IrRu4Ni3 (P2/m)

IrRu4Ni3 was modelled from RhCo4Ni3 (P2/m; itself made from Co by substitution) by replacing Co by Ru, then replacing Rh by Ir.

The DFT code relaxed the cell in r2SCAN, with the DFT code's soft PAW datasets, plane waves to 500 eV, Gaussian smearing of 0.1 eV. A copy was also relaxed with the hybrid HSE06 and PBEsol.

Computing times, on virtual CPUs of a shared AMD EPYC server
Method | k-points | One run
r2SCAN | 8×14×5 | 91 s on 1 CPU
PBEsol | 8×14×5 | 65 s on 1 CPU
r2SCAN+rVV10 | 8×14×5 | 81 s on 1 CPU
HSE06 | 7×11×4 | 69 s on 6 CPUs
One run is the wall time to compute the 8-atom cell from scratch, at fixed geometry with those k-points, plus any analysis of its bands, orbitals and charges, which differs between methods.

The properties listed below are for a state with no moment on Ni. HSE06 tends to make a metal's bands too wide and its moments too large, so a GGA is often nearer to measurement. The density of states is a broadened average over interpolated bands, and can be 20% or more from the value at the Fermi level itself.

Formation energy (eV/atom): r2SCAN gives 0.150, HSE06 gives 0.236, PBEsol gives 0.128
Volume per atom (Å³): r2SCAN gives 12.65, HSE06 gives 12.47, PBEsol gives 12.50
Bulk modulus (GPa): r2SCAN gives 294, HSE06 gives 303, PBEsol gives 302
Density of states at E_F (states/eV per atom): r2SCAN gives 1.20, HSE06 gives 0.81, PBEsol gives 1.27
Shear modulus (GPa): r2SCAN gives 154, HSE06 gives 162, PBEsol gives 160
Debye temperature from elasticity (K): r2SCAN gives 496, HSE06 gives 508, PBEsol gives 505

It has no band gap in r2SCAN, and the states at the Fermi level are mainly Ru d and Ni d. It has none in HSE06 either.

At 0 K, PBEsol finds no imaginary vibration at the zone centre. In r2SCAN it is unstable against its elements.

{"space_group": "P2/m (No. 10)", "abc_angstrom": [4.488, 2.638, 8.663], "angles": [90, 99.3, 90], "sites": [["Ru", "2m", 0.2538, 0, 0.2494], ["Ru", "1h", 0.5, 0.5, 0.5], ["Ru", "1c", 0, 0, 0.5], ["Ni", "2n", 0.2461, 0.5, 0.7467], ["Ni", "1d", 0.5, 0, 0], ["Ir", "1b", 0, 0.5, 0]]}